Relaxed structures: SrTaNO2

Biaxial strain was applied to SrTaNO2 in the (001) plane. Positive strain is tensile. Indices refer to the conventional cell of the ordered crystal (Ima2). The atoms and the rest of the lattice relaxed, so that the only stress is the imposed one.

SrTaNO2 (Ima2), relaxed in PBEsol (Quantum ESPRESSO):
{"group": "Ima2", "cell": {"a": 5.695, "b": 5.727, "c": 7.941}, "sites": [["N", "4a", 0, 0, 0.2334], ["O", "4a", 0, 0, 0.7956], ["O", "4b", 0.25, 0.191, 0.5114], ["Sr", "4b", 0.25, 0.746, 0.5009], ["Ta", "4b", 0.25, 0.2347, 0.2547]]}

SrTaNO2 (Ima2), -1.5% biaxial strain in the (001) plane, relaxed in HSE06 (VASP):
{"group": "Ima2", "cell": {"a": 5.625, "b": 5.651, "c": 8.05}, "sites": [["N", "4a", 0, 0, 0.7625], ["O", "4a", 0, 0, 0.2062], ["O", "4b", 0.25, 0.6978, 0.9876], ["Sr", "4b", 0.25, 0.2462, 0.0001], ["Ta", "4b", 0.25, 0.7358, 0.2476]]}

SrTaNO2 (Ima2), -1.5% biaxial strain in the (001) plane, relaxed in PBEsol (Quantum ESPRESSO):
{"group": "Ima2", "cell": {"a": 5.61, "b": 5.641, "c": 8.019}, "sites": [["N", "4a", 0, 0, 0.7666], ["O", "4a", 0, 0, 0.2007], ["O", "4b", 0.25, 0.6899, 0.9882], ["Sr", "4b", 0.25, 0.2452, 0.0004], ["Ta", "4b", 0.25, 0.7374, 0.2482]]}

SrTaNO2 (Ima2), -1.5% biaxial strain in the (001) plane, relaxed in r2SCAN (VASP):
{"group": "Ima2", "cell": {"a": 5.637, "b": 5.667, "c": 8.073}, "sites": [["N", "4a", 0, 0, 0.7632], ["O", "4a", 0, 0, 0.2051], ["O", "4b", 0.25, 0.6963, 0.9877], ["Sr", "4b", 0.25, 0.2463, 0.0001], ["Ta", "4b", 0.25, 0.736, 0.248]]}

SrTaNO2 (Ima2), -3% biaxial strain in the (001) plane, relaxed in HSE06 (VASP):
{"group": "Ima2", "cell": {"a": 5.539, "b": 5.564, "c": 8.197}, "sites": [["N", "4a", 0, 0, 0.7601], ["O", "4a", 0, 0, 0.201], ["O", "4b", 0.25, 0.6971, 0.9856], ["Sr", "4b", 0.25, 0.2452, 0.0041], ["Ta", "4b", 0.25, 0.7393, 0.2532]]}

SrTaNO2 (Ima2), -3% biaxial strain in the (001) plane, relaxed in PBEsol (Quantum ESPRESSO):
{"group": "Ima2", "cell": {"a": 5.525, "b": 5.555, "c": 8.15}, "sites": [["N", "4a", 0, 0, 0.7642], ["O", "4a", 0, 0, 0.1962], ["O", "4b", 0.25, 0.6902, 0.9871], ["Sr", "4b", 0.25, 0.2444, 0.0033], ["Ta", "4b", 0.25, 0.741, 0.2533]]}

SrTaNO2 (Ima2), -3% biaxial strain in the (001) plane, relaxed in r2SCAN (VASP):
{"group": "Ima2", "cell": {"a": 5.551, "b": 5.581, "c": 8.217}, "sites": [["N", "4a", 0, 0, 0.761], ["O", "4a", 0, 0, 0.2003], ["O", "4b", 0.25, 0.6958, 0.9859], ["Sr", "4b", 0.25, 0.2452, 0.0035], ["Ta", "4b", 0.25, 0.7395, 0.2534]]}

SrTaNO2 (Ima2), -4.5% biaxial strain in the (001) plane, relaxed in HSE06 (VASP):
{"group": "Ima2", "cell": {"a": 5.453, "b": 5.478, "c": 8.494}, "sites": [["N", "4a", 0, 0, 0.7541], ["O", "4a", 0, 0, 0.1969], ["O", "4b", 0.25, 0.6991, 0.9814], ["Sr", "4b", 0.25, 0.2448, 0.0112], ["Ta", "4b", 0.25, 0.7431, 0.2604]]}

SrTaNO2 (Ima2), -4.5% biaxial strain in the (001) plane, relaxed in PBEsol (Quantum ESPRESSO):
{"group": "Ima2", "cell": {"a": 5.439, "b": 5.469, "c": 8.382}, "sites": [["N", "4a", 0, 0, 0.7588], ["O", "4a", 0, 0, 0.1925], ["O", "4b", 0.25, 0.6927, 0.9846], ["Sr", "4b", 0.25, 0.244, 0.0084], ["Ta", "4b", 0.25, 0.7449, 0.2596]]}

SrTaNO2 (Ima2), -4.5% biaxial strain in the (001) plane, relaxed in r2SCAN (VASP):
{"group": "Ima2", "cell": {"a": 5.465, "b": 5.494, "c": 8.488}, "sites": [["N", "4a", 0, 0, 0.756], ["O", "4a", 0, 0, 0.1961], ["O", "4b", 0.25, 0.6974, 0.9823], ["Sr", "4b", 0.25, 0.2444, 0.0095], ["Ta", "4b", 0.25, 0.7434, 0.2601]]}

SrTaNO2 (Ima2), -4.5% biaxial strain in the (001) plane, other dimensions held, relaxed in HSE06 (VASP):
{"group": "Ima2", "cell": {"a": 5.453, "b": 5.478, "c": 7.97}, "sites": [["N", "4a", 0, 0, 0.768], ["O", "4a", 0, 0, 0.1982], ["O", "4b", 0.25, 0.6889, 0.9888], ["Sr", "4b", 0.25, 0.2448, 0.999], ["Ta", "4b", 0.25, 0.7398, 0.25]]}

SrTaNO2 (Ima2), -4.5% biaxial strain in the (001) plane, other dimensions held, relaxed in PBEsol (Quantum ESPRESSO):
{"group": "Ima2", "cell": {"a": 5.439, "b": 5.469, "c": 7.941}, "sites": [["N", "4a", 0, 0, 0.7712], ["O", "4a", 0, 0, 0.193], ["O", "4b", 0.25, 0.6828, 0.9897], ["Sr", "4b", 0.25, 0.2441, 0.999], ["Ta", "4b", 0.25, 0.7417, 0.251]]}

SrTaNO2 (Ima2), -4.5% biaxial strain in the (001) plane, other dimensions held, relaxed in r2SCAN (VASP):
{"group": "Ima2", "cell": {"a": 5.465, "b": 5.494, "c": 7.99}, "sites": [["N", "4a", 0, 0, 0.7681], ["O", "4a", 0, 0, 0.1976], ["O", "4b", 0.25, 0.6883, 0.989], ["Sr", "4b", 0.25, 0.245, 0.9989], ["Ta", "4b", 0.25, 0.74, 0.2504]]}
